Sr2FeOsO6 (I4/mmm)

The starting structure is Materials Project mp-1095170.

VASP relaxed the atoms and the lattice in PBE+U, with PBE PAW potentials (O, Fe_pv, Sr_sv, Os), a 520 eV cutoff, Gaussian smearing of 0.05 eV, U = 5.3 eV on Fe d and 4×4×3 k-points along the computed cell's own vectors. r2SCAN was run once at that geometry, with no U, from the same starting spins. The spins are collinear and spin–orbit coupling is left out, so no moment has an orbital part. An atom's moment is the part within a sphere round it, so the atoms' moments needn't add up to the cell's. In a test, such moments on V to Ni lay typically 0.2 to 0.4 μB from measured ordered moments. In a test, a search of spin orders like the one below ended with antiparallel spins for three in four known antiferromagnets, and with parallel ones for seven in eight ferromagnets.

Computing times, on virtual CPUs of a shared server
Method | k-points | Work | Runs | Total CPU time
PBE+U (VASP) | 4×4×3 | 1 cell of 20 atoms, relaxed | 8 | 2 h
r2SCAN (VASP) | 4×4×3 | 1 cell of 20 atoms, fixed geometry | 1 | 51 min
A total includes any relaxation, mostly from another method's geometry, and further runs for band edges, spin states, other properties or references, whose cells and meshes can differ.

In a metal, r2SCAN tends to overstate moments. The PBE+U formation energy is against the pure elements, each relaxed by the same method but with no U on Fe. It includes the fitted corrections of Wang et al. (2021) that the Materials Project uses: −0.687 eV for each O and −2.256 eV for each Fe. In a test on known compounds, such values lay typically 0.05 eV per atom from measured enthalpies, and over 0.18 in one case of ten. It doesn't show whether the crystal is stable against other compounds.

The crystal is tetragonal (I4/mmm). Its 20-atom cell in POSCAR format:
Sr2FeOsO6
1.0
-2.8217 2.8217 3.9904
2.8217 -2.8217 3.9904
5.5871 5.5871 0
O Fe Sr Os
12 2 4 2
Direct
0.7467 0.7467 0
0.2533 0.7467 0
0 0 0.2518
0.2533 0.2533 0
0.7467 0.2533 0
0.5 0.5 0.2482
0.2467 0.2467 0.5
0.7533 0.2467 0.5
0.5 0.5 0.7518
0.7533 0.7533 0.5
0.2467 0.7533 0.5
0 0 0.7482
0 0 0
0.5 0.5 0.5
0 0.5 0.25
0.5 0 0.25
0.5 0 0.75
0 0.5 0.75
0.5 0.5 0
0 0 0.5

Spin moments in μB, in the same order of atoms:
PBE+U: 0.14 0.14 0.00 0.14 0.14 0.00 −0.14 −0.14 0.00 −0.14 −0.14 0.00 4.24 −4.24 0.00 0.00 0.00 0.00 1.46 −1.46
r2SCAN: 0.20 0.20 0.02 0.20 0.20 −0.02 −0.20 −0.20 −0.02 −0.20 −0.20 0.02 4.06 −4.06 0.00 0.00 0.00 0.00 1.92 −1.92

Property | Method and value
Net spin moment of the 20-atom cell | PBE+U gives 0.00 μB, r2SCAN gives 0.00 μB
Formation energy | PBE+U gives −2.329 eV/atom
Volume | PBE+U gives 12.58 Å³ per atom

In PBE+U the state given has antiparallel spins that cancel, and no gap or one of under 0.1 eV. Its spins started with sizes of 5 μB on Fe and 1 μB on Os. The cell was doubled to hold this order. The crystal was first relaxed from a start with parallel spins, and two other patterns of signs were then tried at that geometry. The lower lay 82 meV per atom of Fe or Os below the first state, so it was relaxed in its turn and is the one given. The first had parallel spins, with a net moment of 11.94 μB for this cell. An order that wasn't tried may lie lower. The relaxation kept the symmetry of the atoms and their starting spins. Any distortions of under 0.02 Å were then averaged out.